Tetragonal Ba2PTaO6 from first principles

This crystal was modelled from Sr2BiTaO6 (P4/mmm; itself made from SrRuO3 by substitution) by replacing Sr by Ba, then replacing Bi by P.

Structure relaxed by PBE in the program GPAW. Relaxed separately: r2SCAN (VASP).

Computing times, on virtual CPUs of a shared server
Method | k-points | One run
PBE (GPAW) | 8×8×4 | 2.7 min on 6 CPUs
r2SCAN (VASP) | 8×8×4 | not given
One run is the wall time to compute the 10-atom cell from scratch, at fixed geometry with those k-points, plus any analysis of its bands, orbitals and charges, which differs between methods.

A machine-learned potential finds that this structure, once disturbed, distorts and gains at least 249 meV per atom. The density of states is a broadened average over interpolated bands, and can be 20% or more from the value at the Fermi level itself. The formation energy's elemental references include orthorhombic P.

The crystal is tetragonal (P4/mmm). Its primitive cell in extended XYZ format, in Å:
10
Lattice="4.0678 0 0 0 4.0678 0 0 0 8.4789" pbc="T T T"
O 0 0 1.982
O 0 2.034 0
O 2.034 0 0
O 0 0 6.497
O 0 2.034 4.239
O 2.034 0 4.239
Ba 2.034 2.034 2.293
Ba 2.034 2.034 6.186
Ta 0 0 0
P 0 0 4.239

Property | PBE | r2SCAN
Formation energy (eV/atom) | −2.390 | n/a
Volume per atom (Å³) | 14.03 | 13.64
Density of states at E_F (states/eV per atom) | 0.05 | 0.05

It has no band gap in PBE, and the states at the Fermi level are mainly Ta d and O p. The machine-learned potential MACE-MPA-0 has no result, as it relaxes the crystal to another structure.